Relaxed structures: SbP5

Films of SbP5 with (001) faces were cut to different thicknesses. Each has the bulk's composition, and bare surfaces. The in-plane lattice was held at the bulk's, and all atoms relaxed.

SbP5 (P21/m), relaxed in PBEsol:
{"group": "P2_1/m", "cell": {"a": 4.726, "b": 9.464, "c": 5.562, "beta": 103.24}, "sites": [["P", "2e", 0.3041, 0.75, 0.9069], ["P", "4f", 0.2793, 0.0157, 0.3925], ["P", "4f", 0.3557, 0.0855, 0.0351], ["Sb", "2e", 0.0058, 0.25, 0.559]]}

The (001) surface of SbP5 (P21/m), 5.4 Å film, relaxed in r2SCAN:
12
Lattice="4.849 0 0 0 9.5189 0 0 0 18.0362" pbc="T T F"
P 1.931 1.264 6.658
P 1.931 3.495 6.658
P 3.761 2.38 7.15
P 0.923 0.371 8.425
P 0.923 4.389 8.425
Sb 3.879 7.139 8.431
Sb 4.511 2.38 9.605
P 2.619 5.13 9.611
P 2.619 9.148 9.611
P 4.629 7.139 10.886
P 1.611 6.024 11.379
P 1.611 8.255 11.379

The (001) surface of SbP5 (P21/m), 5.4 Å film, relaxed in PBEsol:
12
Lattice="4.7255 0 0 0 9.4636 0 0 0 18.0362" pbc="T T F"
P 1.806 1.253 6.684
P 1.806 3.479 6.684
P 3.655 2.366 7.185
Sb 3.933 7.098 8.371
P 0.841 0.351 8.471
P 0.841 4.381 8.471
P 2.61 5.082 9.565
P 2.61 9.113 9.565
Sb 4.244 2.366 9.665
P 4.522 7.098 10.852
P 1.645 5.984 11.352
P 1.645 8.211 11.352

The (001) surface of SbP5 (P21/m), 10.8 Å film, relaxed in r2SCAN:
24
Lattice="4.849 0 0 0 9.5189 0 0 0 23.4556" pbc="T T F"
P 2 1.258 6.367
P 2 3.502 6.367
P 3.842 2.38 6.767
P 1.064 0.375 8.189
P 1.064 4.384 8.189
Sb 3.929 7.139 8.808
Sb 4.534 2.38 9.272
P 2.697 4.887 9.576
P 2.697 9.391 9.576
P 0.18 7.139 11.163
P 1.752 5.608 11.411
P 1.752 8.67 11.411
P 0.482 0.849 12.044
P 0.482 3.911 12.044
P 2.054 2.38 12.292
P 4.385 0.128 13.879
P 4.385 4.632 13.879
Sb 2.549 7.139 14.184
Sb 3.153 2.38 14.648
P 1.169 5.135 15.266
P 1.169 9.144 15.266
P 3.24 7.139 16.689
P 0.234 6.017 17.089
P 0.234 8.261 17.089

The (001) surface of SbP5 (P21/m), 10.8 Å film, relaxed in PBEsol:
24
Lattice="4.7255 0 0 0 9.4636 0 0 0 23.4556" pbc="T T F"
P 1.816 1.244 6.466
P 1.816 3.487 6.466
P 3.662 2.366 6.923
P 0.914 0.363 8.305
P 0.914 4.369 8.305
Sb 3.942 7.098 8.785
Sb 4.227 2.366 9.474
P 2.636 4.846 9.572
P 2.636 9.35 9.572
P 0.157 7.098 11.189
P 1.752 5.569 11.441
P 1.752 8.627 11.441
P 0.425 0.837 12.014
P 0.425 3.895 12.014
P 2.019 2.366 12.267
P 4.266 0.114 13.884
P 4.266 4.618 13.884
Sb 2.675 7.098 13.982
Sb 2.96 2.366 14.671
P 1.262 5.095 15.15
P 1.262 9.101 15.15
P 3.24 7.098 16.533
P 0.36 5.976 16.989
P 0.36 8.219 16.989

The (001) surface of SbP5 (P21/m), 16.3 Å film, relaxed in r2SCAN:
36
Lattice="4.849 0 0 0 9.5189 0 0 0 28.875" pbc="T T F"
P 2.036 1.257 6.273
P 2.036 3.503 6.273
P 3.881 2.38 6.659
P 1.11 0.369 8.099
P 1.11 4.391 8.099
Sb 3.981 7.139 8.714
Sb 4.567 2.38 9.162
P 2.747 4.888 9.485
P 2.747 9.39 9.485
P 0.238 7.139 11.069
P 1.793 5.599 11.326
P 1.793 8.68 11.326
P 0.469 0.84 11.89
P 0.469 3.919 11.89
P 2.022 2.38 12.166
P 4.453 0.144 13.776
P 4.453 4.616 13.776
Sb 2.726 7.139 14.279
Sb 3.048 2.38 14.596
P 1.321 4.903 15.099
P 1.321 9.375 15.099
P 3.752 7.139 16.709
P 0.457 5.6 16.985
P 0.457 8.679 16.985
P 3.981 0.839 17.549
P 3.981 3.92 17.549
P 0.688 2.38 17.806
P 3.027 0.129 19.39
P 3.027 4.631 19.39
Sb 1.207 7.139 19.713
Sb 1.793 2.38 20.161
P 4.665 5.128 20.776
P 4.665 9.15 20.776
P 1.893 7.139 22.216
P 3.738 6.016 22.602
P 3.738 8.262 22.602

The (001) surface of SbP5 (P21/m), 16.3 Å film, relaxed in PBEsol:
36
Lattice="4.7255 0 0 0 9.4636 0 0 0 28.875" pbc="T T F"
P 1.812 1.243 6.466
P 1.812 3.489 6.466
P 3.663 2.366 6.89
P 0.928 0.353 8.309
P 0.928 4.379 8.309
Sb 3.971 7.098 8.781
Sb 4.211 2.366 9.441
P 2.658 4.85 9.573
P 2.658 9.345 9.573
P 0.196 7.098 11.189
P 1.77 5.556 11.452
P 1.77 8.64 11.452
P 0.375 0.821 11.924
P 0.375 3.911 11.924
P 1.929 2.366 12.251
P 4.278 0.146 13.845
P 4.278 4.586 13.845
Sb 2.839 7.098 14.112
Sb 2.789 2.366 14.763
P 1.349 4.878 15.03
P 1.349 9.317 15.03
P 3.699 7.098 16.624
P 0.527 5.552 16.951
P 0.527 8.643 16.951
P 3.857 0.824 17.423
P 3.857 3.908 17.423
P 0.706 2.366 17.686
P 2.969 0.118 19.302
P 2.969 4.614 19.302
Sb 1.416 7.098 19.434
Sb 1.656 2.366 20.094
P 4.7 5.085 20.566
P 4.7 9.111 20.566
P 1.964 7.098 21.985
P 3.816 5.975 22.409
P 3.816 8.22 22.409
